Sn3SiO8 (C222)

Sn3SiO8 was built from Sn3GeO8 (C222; itself made from SnO2 by substitution) by replacing Ge by Si.

Structure relaxed by HSE06 in our DFT code. Also run on that structure: mBJ (VASP). Relaxed separately: r2SCAN (our DFT code) and the machine-learned potential SevenNet-l3i5+D3(BJ).

Computing times, on virtual CPUs of a shared AMD EPYC server
Method | k-points | One run
HSE06 (our DFT code) | 4×4×4 | 80 s on 2 CPUs
r2SCAN (our DFT code) | 5×5×4 | 54 s on 1 CPU
mBJ (VASP) | 5×5×4 | not given
DD-RSH-CAM (VASP) | 3×3×3 | not given
HSE06+BSE (VASP) | 5×5×5 | not given
SevenNet-l3i5+D3(BJ) | n/a | under 1 s on 1 CPU
One run is the wall time to compute the 12-atom cell from scratch, at fixed geometry with those k-points, plus any analysis of its bands, orbitals and charges, which differs between methods. One run of DD-RSH-CAM (VASP) leaves out the run for its permittivity. Semilocal runs correct the energies, forces and stresses of HSE06 (our DFT code) for a coarse k-mesh, and a single run's time leaves them out. The time of a method with +BSE in its name includes its semilocal bands and screening, but not the run whose gap it borrows.

Property | Method and value
Band gap (eV) | HSE06 gives 3.61, r2SCAN gives 2.41, mBJ gives 3.44
Formation energy (eV/atom) | HSE06 gives −1.797, r2SCAN gives −1.951, SevenNet-l3i5+D3(BJ) gives −1.824
Volume per atom (Å³) | HSE06 gives 12.15, r2SCAN gives 12.21, SevenNet-l3i5+D3(BJ) gives 12.51
Bulk modulus (GPa) | HSE06 gives 187, r2SCAN gives 182, SevenNet-l3i5+D3(BJ) gives 161
Harmonic-mean electron mass (m_e) | HSE06 gives 0.288, r2SCAN gives 0.281, mBJ gives 0.342
Harmonic-mean hole mass (m_e) | HSE06 gives 2.95

In HSE06 the gap is nearly direct. Local-orbital vdW-DF2 in the program SIESTA disagrees on the band gap, giving 0.40 eV. The hybrid DD-RSH-CAM in the program VASP disagrees on the band gap, giving 5.32 eV. Excitons were added by the Bethe-Salpeter equation (HSE06+BSE, in VASP), on r2SCAN bands moved rigidly to the gap of HSE06. The equation's k-mesh and limited bands can put its refractive index 5% off, or 10% near the absorption edge. HSE06's gap is often 1 to 3 eV too narrow in a wide-gap crystal, and about 1 eV in a thin film, which puts the excitons too low by as much, and an index up to 15% too high. In HSE06+BSE, the mean refractive index at 589 nm is 1.95.

At 0 K, PBEsol in our DFT code finds no imaginary vibration at the zone centre.

The crystal is orthorhombic, C222 (No. 21), with a = 5.456 Å, b = 9.746 Å, c = 5.486 Å. Its sites are O 4g (0, 0.205, 0), 8l (0.264, 0.035, 0.268), 4h (0, 0.315, 1/2); Si 2c (0, 1/2, 1/2); Sn 4k (1/4, 1/4, 0.260), 2a (0, 0, 0). Si has 6 O at 1.80 to 1.84 Å; Sn has 6 O at 2.00 to 2.10 Å.